Relaxed structures: Hf2ZrTiN4

The amount of O in Hf2ZrTiN4 was varied, by putting it in place of one N atom (next to 3 Hf, 2 Ti and 1 Zr) in cells of 32, 16 and 8 atoms. In each cell the atoms and the lattice relaxed.

Hf2ZrTiN4 (P2/m), relaxed in r2SCAN (VASP):
{"group": "P2/m", "cell": {"a": 5.482, "b": 3.173, "c": 5.484, "beta": 109.55}, "sites": [["Hf", "1f", 0, 0.5, 0.5], ["Hf", "1g", 0.5, 0, 0.5], ["N", "2m", 0.2426, 0, 0.7433], ["N", "2n", 0.2456, 0.5, 0.2521], ["Ti", "1a", 0, 0, 0], ["Zr", "1e", 0.5, 0.5, 0]]}

Hf2ZrTiN4 (P2/m), relaxed in WC (Quantum ESPRESSO):
{"group": "P2/m", "cell": {"a": 5.457, "b": 3.161, "c": 5.463, "beta": 109.57}, "sites": [["Hf", "1e", 0.5, 0.5, 0], ["Hf", "1g", 0.5, 0, 0.5], ["N", "2m", 0.2531, 0, 0.7572], ["N", "2n", 0.2481, 0.5, 0.2433], ["Ti", "1a", 0, 0, 0], ["Zr", "1f", 0, 0.5, 0.5]]}

O substituting for N (next to 3 Hf, 2 Ti and 1 Zr) in Hf2ZrTiN4 (P2/m), 6.25% O, relaxed in r2SCAN (VASP):
32
Lattice="0 6.3415 0 -3.6626 3.1707 -5.1775 -7.3228 0 5.1759" pbc="T T T"
N -2.764 7.927 -3.856
N -5.447 3.19 -3.842
O -2.757 4.756 -3.834
N -5.447 6.322 -3.842
Hf -7.326 6.359 -2.587
Hf -4.578 7.927 -2.594
Hf -7.326 9.495 -2.587
Hf -1.796 3.144 -2.54
Hf -4.633 4.756 -2.528
Hf -1.796 6.368 -2.54
N -3.687 3.174 -1.337
N -6.376 4.756 -1.307
N -3.687 6.338 -1.337
N -6.372 7.927 -1.308
Ti -0.064 3.316 -0.079
Ti -0.064 6.197 -0.079
Zr -2.751 1.585 -0.001
Ti -5.515 3.145 -0.013
Zr -8.162 4.756 -0.036
Zr -2.725 4.756 0.002
Ti -5.515 6.367 -0.013
Zr -8.239 7.927 -0.011
N -4.595 1.585 1.317
N -7.301 3.172 1.333
N -4.613 4.756 1.289
N -7.301 6.34 1.333
Hf -6.401 1.585 2.584
Hf -6.399 4.756 2.594
N -8.237 4.756 3.811
N -8.189 1.585 3.901
N -5.529 3.155 3.863
N -5.529 6.357 3.863

O substituting for N (next to 3 Hf, 2 Ti and 1 Zr) in Hf2ZrTiN4 (P2/m), 6.25% O, relaxed in PBEsol (VASP):
32
Lattice="0 6.2998 0 -3.6413 3.1499 -5.1378 -7.2813 0 5.1368" pbc="T T T"
N -5.413 3.164 -3.828
O -2.753 4.725 -3.823
N -5.413 6.286 -3.828
N -2.758 7.875 -3.847
Hf -4.55 7.875 -2.573
Hf -4.601 4.725 -2.515
N -3.672 3.152 -1.311
N -6.338 4.725 -1.279
N -3.672 6.298 -1.311
N -6.336 7.875 -1.281
Ti -0.056 3.275 -0.078
Ti -0.056 6.175 -0.078
Zr -2.73 1.575 -0.002
Ti -5.474 3.13 -0.008
Zr -8.128 4.725 -0.029
Zr -2.721 4.725 0.002
Ti -5.474 6.319 -0.008
Zr -8.196 7.875 -0.005
N -4.577 1.575 1.287
N -7.251 3.15 1.307
N -4.591 4.725 1.266
N -7.251 6.3 1.307
Hf -6.37 1.575 2.568
Hf -9.068 3.123 2.612
Hf -3.645 3.162 2.568
Hf -6.363 4.725 2.571
Hf -9.068 6.326 2.612
Hf -3.645 6.287 2.568
N -5.499 3.139 3.845
N -8.18 4.725 3.815
N -5.499 6.311 3.845
N -8.135 1.575 3.891

O substituting for N (next to 3 Hf, 2 Ti and 1 Zr) in Hf2ZrTiN4 (P2/m), 6.25% O, relaxed in PBE (CP2K):
32
Lattice="0 6.3664 0 -3.6763 3.1832 -5.1984 -7.3487 0 5.1956" pbc="T T T"
N -5.465 3.199 -3.852
N -5.465 6.351 -3.852
N -2.781 7.958 -3.869
O -2.771 4.775 -3.834
Hf -4.593 7.958 -2.605
Hf -4.651 4.775 -2.541
N -3.703 3.187 -1.351
N -3.703 6.362 -1.351
N -6.397 4.775 -1.317
N -6.398 7.958 -1.323
Ti -0.06 3.323 -0.078
Ti -0.06 6.227 -0.078
Zr -2.759 1.592 -0.001
Ti -5.528 3.156 -0.007
Zr -8.196 4.775 -0.036
Zr -2.745 4.775 0.004
Ti -5.528 6.394 -0.007
Zr -8.272 7.958 -0.006
N -4.616 1.592 1.327
N -7.323 3.185 1.343
N -4.63 4.775 1.303
N -7.323 6.365 1.343
Hf -6.426 1.592 2.596
Hf -9.152 3.155 2.641
Hf -3.679 3.197 2.596
Hf -6.419 4.775 2.596
Hf -9.152 6.395 2.641
Hf -3.679 6.352 2.596
N -8.262 4.775 3.83
N -8.215 1.592 3.911
N -5.549 3.171 3.867
N -5.549 6.378 3.867

O substituting for N (next to 3 Hf, 2 Ti and 1 Zr) in Hf2ZrTiN4 (P2/m), 12.5% O, relaxed in r2SCAN (VASP):
16
Lattice="3.6719 0 5.1986 1.8143 -3.1793 -5.1832 1.8143 3.1793 -5.1832" pbc="T T T"
Hf 2.725 1.59 -7.765
N 3.604 -0.005 -6.499
N 2.708 -1.59 -3.87
N 5.516 -0.002 -3.836
O 2.733 1.59 -3.82
Hf 3.68 -3.133 -2.538
Hf 6.359 -1.59 -2.542
Hf 3.68 -0.046 -2.538
N 4.589 -1.59 -1.34
N 1.79 0.005 -1.315
N 4.606 1.59 -1.282
Ti 5.41 -3.027 -0.066
Ti 5.41 -0.153 -0.066
Zr 2.813 -1.59 -0.024
Zr 2.751 1.59 0.009
N 3.702 0.002 1.347

O substituting for N (next to 3 Hf, 2 Ti and 1 Zr) in Hf2ZrTiN4 (P2/m), 12.5% O, relaxed in PBEsol (VASP):
16
Lattice="3.6471 0 5.1531 1.8058 -3.1588 -5.1405 1.8058 3.1588 -5.1405" pbc="T T T"
Hf 2.712 1.579 -7.702
N 3.584 -0.003 -6.434
N 2.686 -1.579 -3.856
N 5.491 -0.001 -3.823
O 2.706 1.579 -3.812
Hf 3.658 -3.117 -2.523
Hf 6.323 -1.579 -2.526
Hf 3.658 -0.042 -2.523
N 4.564 -1.579 -1.299
N 1.778 0.003 -1.293
N 4.584 1.579 -1.256
Ti 5.388 -3.028 -0.066
Ti 5.388 -0.131 -0.066
Zr 2.78 -1.579 -0.019
Zr 2.733 1.579 0.009
N 3.685 0.001 1.318

O substituting for N (next to 3 Hf, 2 Ti and 1 Zr) in Hf2ZrTiN4 (P2/m), 12.5% O, relaxed in PBE (CP2K):
16
Lattice="3.6866 0 5.2168 1.8216 -3.1915 -5.2015 1.8216 3.1915 -5.2015" pbc="T T T"
Hf 2.736 1.596 -7.793
N 3.618 -0.005 -6.532
N 2.714 -1.596 -3.879
N 5.542 -0.001 -3.844
O 2.74 1.596 -3.823
Hf 3.695 -3.147 -2.55
Hf 6.385 -1.596 -2.553
Hf 3.695 -0.044 -2.55
N 4.609 -1.596 -1.34
N 1.796 0.005 -1.331
N 4.626 1.596 -1.294
Ti 5.437 -3.045 -0.065
Ti 5.437 -0.146 -0.065
Zr 2.817 -1.596 -0.021
Zr 2.76 1.596 0.01
N 3.72 0.001 1.358

O substituting for N (next to 3 Hf, 2 Ti and 1 Zr) in Hf2ZrTiN4 (P2/m), 25% O, relaxed in r2SCAN (VASP):
8
Lattice="0 3.1941 0 -1.8095 0 5.1753 5.4859 0 0.0203" pbc="T T T"
N 3.716 0 1.349
O 0.91 1.597 1.347
Hf 4.55 1.597 2.649
Hf 1.898 0 2.689
N -0.029 0 3.869
N 2.797 1.597 3.878
Ti 3.537 0 5.039
Zr 1.002 1.597 5.16

O substituting for N (next to 3 Hf, 2 Ti and 1 Zr) in Hf2ZrTiN4 (P2/m), 25% O, relaxed in PBEsol (VASP):
8
Lattice="0 3.1697 0 -1.7962 0 5.136 5.4527 0 0.0227" pbc="T T T"
N 3.703 0 1.323
O 0.898 1.585 1.322
Hf 4.525 1.585 2.629
Hf 1.883 0 2.657
N -0.027 0 3.852
N 2.779 1.585 3.872
Ti 3.537 0 5.009
Zr 0.984 1.585 5.129

O substituting for N (next to 3 Hf, 2 Ti and 1 Zr) in Hf2ZrTiN4 (P2/m), 25% O, relaxed in WC (Quantum ESPRESSO):
8
Lattice="0 3.1782 0 -1.8005 0 5.1473 5.4662 0 0.0229" pbc="T T T"
N 3.713 0 1.322
O 0.9 1.589 1.319
Hf 4.537 1.589 2.635
Hf 1.887 0 2.663
N -0.028 0 3.867
N 2.787 1.589 3.885
Ti 3.545 0 5.02
Zr 0.987 1.589 5.14

O substituting for N (next to 3 Hf, 2 Ti and 1 Zr) in Hf2ZrTiN4 (P2/m), 25% O, relaxed in PBE (CP2K):
8
Lattice="0 3.2035 0 -1.8121 0 5.202 5.5089 0 0.0258" pbc="T T T"
N 3.738 0 1.365
O 0.916 1.602 1.372
Hf 1.906 0 2.698
Hf 4.572 1.602 2.666
N -0.024 0 3.878
N 2.81 1.602 3.897
Ti 3.562 0 5.07
Zr 1.005 1.602 5.192
